Relaxed structures: Sr2Au4Ge3As

One point defect at a time was put into Sr2Au4Ge3As: Ge vacancy (4-fold site); Au vacancy (site 1 of 3). The perfect cell has 30 atoms. Its lattice was held, and the atoms relaxed.

Sr2Au4Ge3As (P-4m2), relaxed in r2SCAN:
{"group": "P-4m2", "cell": {"a": 4.517, "c": 10.646}, "sites": [["As", "1d", 0, 0, 0.5], ["Au", "1a", 0, 0, 0], ["Au", "1b", 0.5, 0.5, 0], ["Au", "2g", 0, 0.5, 0.3668], ["Ge", "1c", 0.5, 0.5, 0.5], ["Ge", "2g", 0, 0.5, 0.1301], ["Sr", "2g", 0, 0.5, 0.7522]]}

Sr2Au4Ge3As (P-4m2), relaxed in PBEsol:
{"group": "P-4m2", "cell": {"a": 4.472, "c": 10.602}, "sites": [["As", "1d", 0, 0, 0.5], ["Au", "1a", 0, 0, 0], ["Au", "1b", 0.5, 0.5, 0], ["Au", "2g", 0, 0.5, 0.3667], ["Ge", "1c", 0.5, 0.5, 0.5], ["Ge", "2g", 0, 0.5, 0.1305], ["Sr", "2g", 0, 0.5, 0.7526]]}

Sr2Au4Ge3As (P-4m2), relaxed in r2SCAN+SOC:
{"group": "P-4m2", "cell": {"a": 4.513, "c": 10.585}, "sites": [["As", "1d", 0, 0, 0.5], ["Au", "1a", 0, 0, 0], ["Au", "1b", 0.5, 0.5, 0], ["Au", "2g", 0, 0.5, 0.368], ["Ge", "1c", 0.5, 0.5, 0.5], ["Ge", "2g", 0, 0.5, 0.1303], ["Sr", "2g", 0, 0.5, 0.7521]]}

A neutral Ge vacancy (4-fold site) in Sr2Au4Ge3As (P-4m2), 30-atom cell, relaxed in r2SCAN:
{"group": "C222", "cell": {"a": 6.388, "b": 19.165, "c": 10.646}, "sites": [["As", "2d", 0, 0, 0.5], ["As", "4h", 0, 0.3393, 0.5], ["Au", "2a", 0, 0, 0], ["Au", "2b", 0, 0.5, 0], ["Au", "4g", 0, 0.1669, 0], ["Au", "4g", 0, 0.3327, 0], ["Au", "4k", 0.25, 0.25, 0.3706], ["Au", "8l", 0.2363, 0.0847, 0.6355], ["Ge", "4h", 0, 0.1693, 0.5], ["Ge", "4k", 0.25, 0.25, 0.1312], ["Ge", "8l", 0.2486, 0.4163, 0.8714], ["Sr", "4k", 0.25, 0.25, 0.7522], ["Sr", "8l", 0.2457, 0.4175, 0.2523]]}

A neutral Ge vacancy (4-fold site) in Sr2Au4Ge3As (P-4m2), 30-atom cell, relaxed in PBEsol:
{"group": "C222", "cell": {"a": 6.324, "b": 18.973, "c": 10.602}, "sites": [["As", "2d", 0, 0, 0.5], ["As", "4h", 0, 0.3385, 0.5], ["Au", "2a", 0, 0, 0], ["Au", "2b", 0, 0.5, 0], ["Au", "4g", 0, 0.1666, 0], ["Au", "4g", 0, 0.3329, 0], ["Au", "4k", 0.25, 0.25, 0.3698], ["Au", "8l", 0.2395, 0.0841, 0.6341], ["Ge", "4h", 0, 0.1688, 0.5], ["Ge", "4k", 0.25, 0.25, 0.1311], ["Ge", "8l", 0.2485, 0.4165, 0.8704], ["Sr", "4k", 0.25, 0.25, 0.7526], ["Sr", "8l", 0.2463, 0.4175, 0.2516]]}

A neutral Ge vacancy (4-fold site) in Sr2Au4Ge3As (P-4m2), 30-atom cell, relaxed in r2SCAN+SOC:
{"group": "C222", "cell": {"a": 6.382, "b": 19.145, "c": 10.585}, "sites": [["As", "2d", 0, 0, 0.5], ["As", "4h", 0, 0.3396, 0.5], ["Au", "2a", 0, 0, 0], ["Au", "2b", 0, 0.5, 0], ["Au", "4g", 0, 0.167, 0], ["Au", "4g", 0, 0.3326, 0], ["Au", "4k", 0.25, 0.25, 0.372], ["Au", "8l", 0.2358, 0.0848, 0.6347], ["Ge", "4h", 0, 0.1691, 0.5], ["Ge", "4k", 0.25, 0.25, 0.1316], ["Ge", "8l", 0.249, 0.4162, 0.8713], ["Sr", "4k", 0.25, 0.25, 0.752], ["Sr", "8l", 0.2454, 0.4176, 0.2524]]}

A neutral Au vacancy (site 1 of 3) in Sr2Au4Ge3As (P-4m2), 30-atom cell, relaxed in r2SCAN:
{"group": "C222", "cell": {"a": 6.388, "b": 19.165, "c": 10.646}, "sites": [["As", "2d", 0, 0, 0.5], ["As", "4h", 0, 0.3372, 0.5], ["Au", "2b", 0, 0.5, 0], ["Au", "4g", 0, 0.1601, 0], ["Au", "4g", 0, 0.3222, 0], ["Au", "4k", 0.25, 0.25, 0.3743], ["Au", "8l", 0.2465, 0.0815, 0.6429], ["Ge", "2c", 0, 0.5, 0.5], ["Ge", "4h", 0, 0.1637, 0.5], ["Ge", "4k", 0.25, 0.25, 0.1367], ["Ge", "8l", 0.2351, 0.4131, 0.8798], ["Sr", "4k", 0.25, 0.25, 0.7459], ["Sr", "8l", 0.2481, 0.0827, 0.2402]]}

A neutral Au vacancy (site 1 of 3) in Sr2Au4Ge3As (P-4m2), 30-atom cell, relaxed in PBEsol:
{"group": "C222", "cell": {"a": 6.324, "b": 18.973, "c": 10.602}, "sites": [["As", "2d", 0, 0, 0.5], ["As", "4h", 0, 0.3367, 0.5], ["Au", "2b", 0, 0.5, 0], ["Au", "4g", 0, 0.1625, 0], ["Au", "4g", 0, 0.3245, 0], ["Au", "4k", 0.25, 0.25, 0.3731], ["Au", "8l", 0.2475, 0.0818, 0.6421], ["Ge", "2c", 0, 0.5, 0.5], ["Ge", "4h", 0, 0.1639, 0.5], ["Ge", "4k", 0.25, 0.25, 0.136], ["Ge", "8l", 0.2399, 0.4143, 0.8794], ["Sr", "4k", 0.25, 0.25, 0.7476], ["Sr", "8l", 0.249, 0.0829, 0.2405]]}

A neutral Au vacancy (site 1 of 3) in Sr2Au4Ge3As (P-4m2), 30-atom cell, relaxed in r2SCAN+SOC:
{"group": "C222", "cell": {"a": 6.382, "b": 19.145, "c": 10.585}, "sites": [["As", "2d", 0, 0, 0.5], ["As", "4h", 0, 0.3369, 0.5], ["Au", "2b", 0, 0.5, 0], ["Au", "4g", 0, 0.1602, 0], ["Au", "4g", 0, 0.3219, 0], ["Au", "4k", 0.25, 0.25, 0.375], ["Au", "8l", 0.2465, 0.0815, 0.6415], ["Ge", "2c", 0, 0.5, 0.5], ["Ge", "4h", 0, 0.164, 0.5], ["Ge", "4k", 0.25, 0.25, 0.1369], ["Ge", "8l", 0.2346, 0.4129, 0.8797], ["Sr", "4k", 0.25, 0.25, 0.7459], ["Sr", "8l", 0.2481, 0.0826, 0.2402]]}
